Relaxed structures: Y4AuCu2Zn

Films of Y4AuCu2Zn with (10-10) faces were cut to different thicknesses. Each has the bulk's composition, and bare surfaces. Indices refer to the conventional cell of the ordered crystal (R-3m). The in-plane lattice was held at the bulk's, and all atoms relaxed.

Y4AuCu2Zn (R-3m), relaxed in PBEsol:
{"group": "R-3m", "cell": {"a": 4.919, "c": 24.231}, "sites": [["Au", "3a", 0, 0, 0], ["Cu", "6c", 0, 0, 0.2451], ["Y", "6c", 0, 0, 0.1249], ["Y", "6c", 0, 0, 0.3753], ["Zn", "3b", 0, 0, 0.5]]}

The (10-10) surface of Y4AuCu2Zn (R-3m), 4.3 Å film, relaxed in r2SCAN:
24
Lattice="24.5143 0 0 0 4.9724 0 0 0 15.8401" pbc="T T F"
Y 4.951 2.486 6.44
Y 17.011 2.486 6.399
Y 23.299 2.486 6.423
Y 11.019 2.486 6.504
Zn 20.337 2.486 6.781
Cu 2.083 2.486 6.928
Au 8.073 2.486 6.878
Cu 14.165 2.486 7.11
Cu 22.264 0 7.711
Y 1.015 0 7.877
Zn 4.086 0 7.92
Y 13.336 0 7.905
Au 16.343 0 7.92
Y 19.35 0 7.935
Y 7.157 0 7.963
Cu 10.422 0 8.129
Cu 18.521 2.486 8.73
Cu 6.088 2.486 8.912
Au 0.098 2.486 8.962
Zn 12.349 2.486 9.059
Y 21.667 2.486 9.337
Y 3.221 2.486 9.4
Y 9.387 2.486 9.417
Y 15.674 2.486 9.442

The (10-10) surface of Y4AuCu2Zn (R-3m), 4.3 Å film, relaxed in PBEsol:
24
Lattice="24.2302 0 0 0 4.9191 0 0 0 15.8401" pbc="T T F"
Y 4.895 2.46 6.446
Y 16.838 2.46 6.411
Y 23.057 2.46 6.447
Y 10.91 2.46 6.522
Zn 20.116 2.46 6.767
Cu 2.063 2.46 6.949
Au 7.989 2.46 6.865
Cu 14.012 2.46 7.113
Cu 22.027 0 7.718
Y 1.004 0 7.895
Zn 4.038 0 7.92
Y 7.072 0 7.945
Y 13.169 0 7.926
Au 16.153 0 7.92
Y 19.138 0 7.914
Cu 10.28 0 8.122
Cu 18.295 2.46 8.728
Cu 6.013 2.46 8.891
Au 0.087 2.46 8.975
Zn 12.191 2.46 9.073
Y 21.397 2.46 9.318
Y 3.182 2.46 9.394
Y 9.25 2.46 9.393
Y 15.469 2.46 9.429

The (10-10) surface of Y4AuCu2Zn (R-3m), 5.7 Å film, relaxed in r2SCAN:
32
Lattice="24.5143 0 0 0 4.9724 0 0 0 17.2601" pbc="T T F"
Y 10.954 2.486 6.546
Y 4.822 2.486 6.583
Y 16.97 2.486 6.579
Zn 20.171 2.486 6.608
Y 23.197 2.486 6.573
Au 7.975 2.486 6.741
Cu 1.896 2.486 6.877
Cu 14.011 2.486 6.874
Y 1.122 0 7.747
Y 13.399 0 7.746
Y 7.217 0 7.804
Y 19.502 0 7.819
Zn 4.177 0 8.074
Cu 10.492 0 8.097
Au 16.532 0 8.108
Cu 22.612 0 8.165
Cu 18.245 2.486 9.095
Cu 5.851 2.486 9.163
Zn 12.166 2.486 9.186
Au 24.325 2.486 9.152
Y 21.356 2.486 9.441
Y 2.944 2.486 9.514
Y 9.126 2.486 9.456
Y 15.221 2.486 9.513
Cu 2.332 0 10.386
Cu 14.447 0 10.383
Au 8.368 0 10.519
Y 5.388 0 10.714
Y 11.521 0 10.677
Y 17.66 0 10.687
Zn 20.686 0 10.652
Y 23.887 0 10.681

The (10-10) surface of Y4AuCu2Zn (R-3m), 5.7 Å film, relaxed in PBEsol:
32
Lattice="24.2302 0 0 0 4.9191 0 0 0 17.2601" pbc="T T F"
Y 4.792 2.46 6.58
Y 10.842 2.46 6.566
Y 16.786 2.46 6.587
Zn 19.964 2.46 6.63
Y 22.958 2.46 6.581
Au 7.899 2.46 6.761
Cu 1.899 2.46 6.89
Cu 13.87 2.46 6.903
Y 1.101 0 7.764
Y 7.125 0 7.818
Y 13.224 0 7.777
Y 19.266 0 7.852
Zn 4.121 0 8.065
Cu 10.351 0 8.12
Au 16.326 0 8.107
Cu 22.352 0 8.168
Cu 5.802 2.46 9.14
Cu 18.031 2.46 9.092
Zn 12.032 2.46 9.195
Au 24.057 2.46 9.153
Y 9.028 2.46 9.442
Y 21.118 2.46 9.409
Y 2.93 2.46 9.483
Y 15.053 2.46 9.496
Cu 2.284 0 10.358
Cu 14.254 0 10.37
Au 8.254 0 10.499
Zn 20.42 0 10.63
Y 5.312 0 10.694
Y 11.362 0 10.681
Y 17.426 0 10.679
Y 23.598 0 10.673

The (10-10) surface of Y4AuCu2Zn (R-3m), 7.1 Å film, relaxed in r2SCAN:
40
Lattice="24.5143 0 0 0 4.9724 0 0 0 18.6801" pbc="T T F"
Y 4.945 2.486 6.511
Y 11.093 2.486 6.531
Y 23.378 2.486 6.541
Y 17.155 2.486 6.563
Zn 20.294 2.486 6.568
Au 8.007 2.486 6.696
Cu 14.075 2.486 6.843
Cu 1.969 2.486 6.855
Zn 4.066 0 7.813
Y 1.034 0 7.894
Y 7.086 0 7.876
Y 13.306 0 7.869
Y 19.456 0 7.868
Cu 22.535 0 7.92
Cu 10.43 0 8.011
Au 16.482 0 8.027
Cu 18.482 2.486 9.235
Au 0 2.486 9.34
Y 9.203 2.486 9.304
Zn 12.257 2.486 9.34
Y 21.438 2.486 9.298
Y 3.076 2.486 9.382
Cu 6.033 2.486 9.445
Y 15.311 2.486 9.376
Au 8.033 0 10.653
Cu 14.085 0 10.669
Cu 1.98 0 10.76
Y 5.059 0 10.812
Y 11.208 0 10.811
Y 17.428 0 10.804
Y 23.48 0 10.786
Zn 20.449 0 10.867
Cu 10.439 2.486 11.837
Cu 22.545 2.486 11.825
Au 16.507 2.486 11.985
Y 1.137 2.486 12.139
Zn 4.22 2.486 12.113
Y 7.359 2.486 12.117
Y 13.421 2.486 12.149
Y 19.569 2.486 12.17

The (10-10) surface of Y4AuCu2Zn (R-3m), 7.1 Å film, relaxed in PBEsol:
40
Lattice="24.2302 0 0 0 4.9191 0 0 0 18.6801" pbc="T T F"
Y 4.897 2.46 6.536
Y 10.964 2.46 6.552
Y 16.955 2.46 6.591
Zn 20.068 2.46 6.57
Y 23.127 2.46 6.564
Au 7.919 2.46 6.718
Cu 1.96 2.46 6.891
Cu 13.918 2.46 6.871
Zn 4.008 0 7.83
Y 1.018 0 7.908
Y 6.998 0 7.885
Y 13.138 0 7.881
Y 19.22 0 7.889
Cu 22.281 0 7.946
Cu 10.301 0 8.03
Au 16.279 0 8.038
Au 0 2.46 9.34
Y 9.099 2.46 9.302
Zn 12.115 2.46 9.34
Cu 18.262 2.46 9.251
Y 21.18 2.46 9.287
Y 3.05 2.46 9.393
Cu 5.968 2.46 9.43
Y 15.131 2.46 9.378
Au 7.951 0 10.642
Cu 13.93 0 10.65
Cu 1.949 0 10.734
Y 5.01 0 10.791
Y 11.092 0 10.8
Y 17.232 0 10.795
Y 23.213 0 10.772
Zn 20.222 0 10.85
Cu 10.312 2.46 11.809
Cu 22.271 2.46 11.789
Au 16.311 2.46 11.962
Y 1.104 2.46 12.117
Zn 4.163 2.46 12.11
Y 7.275 2.46 12.089
Y 13.266 2.46 12.128
Y 19.333 2.46 12.144
